Relaxed structures: Ta5Ru6Cu

One point defect at a time was put into Ta5Ru6Cu: Ru vacancy (14-fold site); Ta vacancy (site 1 of 3); H interstitial. The perfect cell has 24 atoms. Its lattice was held, and the atoms relaxed.

A neutral Ru vacancy (14-fold site) in Ta5Ru6Cu (Immm), 24-atom cell, relaxed in r2SCAN:
23
Lattice="-2.2055 -3.1288 -6.605 2.2055 3.1288 -6.605 4.4111 -6.2577 0" pbc="T T T"
Ta 2.279 -3.158 -11.129
Ru -0.003 -1.587 -11.001
Ta 4.419 -3.188 -8.866
Ru 2.213 -1.604 -8.86
Ru 2.214 -4.688 -8.847
Ta -0.009 -3.123 -8.806
Ta 0.012 0.009 -8.73
Ta 2.202 -9.314 -6.554
Ru 0.009 -4.662 -6.598
Ru 4.402 -4.683 -6.6
Ta 2.209 -3.132 -6.592
Ru 0.032 -1.579 -6.622
Ru 4.377 -1.622 -6.613
Cu 2.221 -0.004 -6.635
Cu 2.193 -6.302 -6.529
Ta 4.337 -6.282 -4.526
Ta -0.08 -3.082 -4.4
Ta 4.491 -3.092 -4.402
Ru 2.205 -1.561 -4.366
Ru 2.209 -4.624 -4.34
Ru 4.401 -4.704 -2.222
Ru -0.004 -1.54 -2.212
Ta 2.194 -3.129 -2.093

A neutral Ru vacancy (14-fold site) in Ta5Ru6Cu (Immm), 24-atom cell, relaxed in PBEsol:
23
Lattice="-2.193 -3.1212 -6.5656 2.193 3.1212 -6.5656 4.386 -6.2425 0" pbc="T T T"
Ta 2.266 -3.153 -11.064
Ru -0.002 -1.593 -10.94
Ru 2.198 -4.68 -8.789
Ta 4.392 -3.181 -8.812
Ta -0.009 -3.114 -8.753
Ru 2.201 -1.602 -8.808
Ta 0.014 0.01 -8.684
Ru 0.008 -4.651 -6.554
Ru 4.378 -4.674 -6.561
Ta 2.195 -3.124 -6.555
Ru 0.033 -1.569 -6.588
Ru 4.351 -1.618 -6.581
Cu 2.21 -0.005 -6.603
Ta 2.19 -9.288 -6.513
Cu 2.179 -6.3 -6.471
Ta 4.311 -6.265 -4.499
Ta -0.077 -3.073 -4.373
Ta 4.464 -3.086 -4.376
Ru 2.195 -4.607 -4.317
Ru 2.193 -1.555 -4.344
Ru 4.375 -4.69 -2.208
Ru -0.001 -1.53 -2.193
Ta 2.179 -3.117 -2.079

A neutral Ta vacancy (site 1 of 3) in Ta5Ru6Cu (Immm), 24-atom cell, relaxed in r2SCAN:
{"group": "C2/m", "cell": {"a": 7.656, "b": 13.21, "c": 7.656, "beta": 109.64}, "sites": [["Cu", "4i", 0.2459, 0.5, 0.2528], ["Ru", "4i", 0.1281, 0, 0.3718], ["Ru", "4i", 0.1284, 0.5, 0.8715], ["Ru", "8j", 0.1226, 0.3292, 0.3787], ["Ru", "8j", 0.1243, 0.1714, 0.8744], ["Ta", "2d", 0, 0.5, 0.5], ["Ta", "4g", 0, 0.3447, 0], ["Ta", "4h", 0, 0.1564, 0.5], ["Ta", "8j", 0.241, 0.1628, 0.2391]]}

A neutral Ta vacancy (site 1 of 3) in Ta5Ru6Cu (Immm), 24-atom cell, relaxed in PBEsol:
{"group": "C2/m", "cell": {"a": 7.629, "b": 13.131, "c": 7.629, "beta": 109.82}, "sites": [["Cu", "4i", 0.2441, 0.5, 0.2549], ["Ru", "4i", 0.1259, 0, 0.3691], ["Ru", "4i", 0.1305, 0.5, 0.8743], ["Ru", "8j", 0.1226, 0.3292, 0.3786], ["Ru", "8j", 0.1242, 0.1698, 0.8744], ["Ta", "2d", 0, 0.5, 0.5], ["Ta", "4g", 0, 0.3441, 0], ["Ta", "4h", 0, 0.1557, 0.5], ["Ta", "8j", 0.2421, 0.1632, 0.2399]]}

A neutral H interstitial in Ta5Ru6Cu (Immm), 24-atom cell, relaxed in r2SCAN:
25
Lattice="-2.2055 -3.1288 -6.605 2.2055 3.1288 -6.605 4.4111 -6.2577 0" pbc="T T T"
Ta 2.183 -3.129 -11.111
Ru 4.389 -4.713 -11.005
Ru -0.023 -1.545 -11.005
Ru 2.182 -4.637 -8.878
Ru 2.184 -1.621 -8.878
Ta -0.09 -3.126 -8.817
Ta 4.456 -3.132 -8.817
Ta 4.389 -6.258 -8.73
Ta 2.183 -3.129 -6.668
Cu 2.181 -6.227 -6.584
Ru -0.022 -4.694 -6.628
Ru 4.389 -4.698 -6.617
Ru -0.023 -1.56 -6.617
Ru 4.388 -1.564 -6.628
Cu 2.185 -0.031 -6.584
Ta 4.389 -6.258 -4.499
Ta -0.044 -3.14 -4.486
Ta 4.41 -3.118 -4.486
Ru 2.185 -4.658 -4.387
Ru 2.181 -1.6 -4.387
H 4.389 -6.258 -2.205
Ru 4.387 -4.455 -2.243
Ru -0.021 -1.803 -2.243
Ta 2.183 -3.129 -2.127
Ta 4.389 -6.258 -0.113

A neutral H interstitial in Ta5Ru6Cu (Immm), 24-atom cell, relaxed in PBEsol:
25
Lattice="-2.193 -3.1212 -6.5656 2.193 3.1212 -6.5656 4.386 -6.2425 0" pbc="T T T"
Ta 2.171 -3.121 -11.046
Ru 4.363 -4.704 -10.943
Ru -0.021 -1.539 -10.943
Ru 2.17 -4.631 -8.824
Ta -0.086 -3.117 -8.765
Ta 4.427 -3.125 -8.765
Ru 2.171 -1.611 -8.824
Ta 4.364 -6.242 -8.679
Ru -0.025 -4.685 -6.59
Ru 4.367 -4.691 -6.579
Ta 2.171 -3.121 -6.631
Ru -0.025 -1.552 -6.579
Ru 4.366 -1.558 -6.59
Cu 2.168 -6.207 -6.538
Cu 2.173 -0.035 -6.538
Ta 4.364 -6.242 -4.463
Ta -0.042 -3.13 -4.463
Ta 4.383 -3.112 -4.463
Ru 2.171 -4.643 -4.361
Ru 2.17 -1.6 -4.361
H 4.364 -6.243 -2.206
Ru 4.361 -4.444 -2.224
Ru -0.02 -1.798 -2.224
Ta 2.171 -3.121 -2.113
Ta 4.364 -6.242 -0.109
